InAuF2Cl2 (P4mm)

InAuF2Cl2 was derived from LuCuF2Cl2 (P4mm; itself made from CaFCl by substitution) by replacing Lu by In, then replacing Cu by Au.

We optimised the atoms and lattice with plane-wave PBE+D3(BJ) in our DFT code, keeping the symmetry.

Computing times, on virtual CPUs of a shared Intel Xeon (Granite Rapids) server
Method | k-points | One run
PBE+D3(BJ) (our DFT code) | 9×9×4 | 51 s on 1 CPU
r2SCAN+rVV10 (VASP) | 9×9×4 | not given
HSEsol (our DFT code) | 5×5×3 | 1.8 min on 2 CPUs
One run is the wall time to compute the 6-atom cell from scratch, at fixed geometry with those k-points, plus any analysis of its bands, orbitals and charges, which differs between methods.

A machine-learned potential finds that this structure, once disturbed, distorts and gains at least 232 meV per atom. The density of states is a broadened average over interpolated bands, and can be 20% or more from the value at the Fermi level itself.

The crystal is tetragonal (P4mm). Its primitive cell in POSCAR format:
InAuF2Cl2
1.0
3.6853 0 0
0 3.6853 0
0 0 8.2431
F Cl Au In
2 2 1 1
Direct
0.5 0 0.0416
0 0.5 0.0416
0.5 0.5 0.7005
0 0 0.3439
0 0 0.7076
0.5 0.5 0.1648

Property | PBE+D3(BJ)
Formation energy (eV/atom) | −1.164
Volume per atom (Å³) | 18.66
Density of states at E_F (states/eV per atom) | 0.16

It has no band gap in PBE+D3(BJ), and the states at the Fermi level are mainly Cl p, Au d and In s.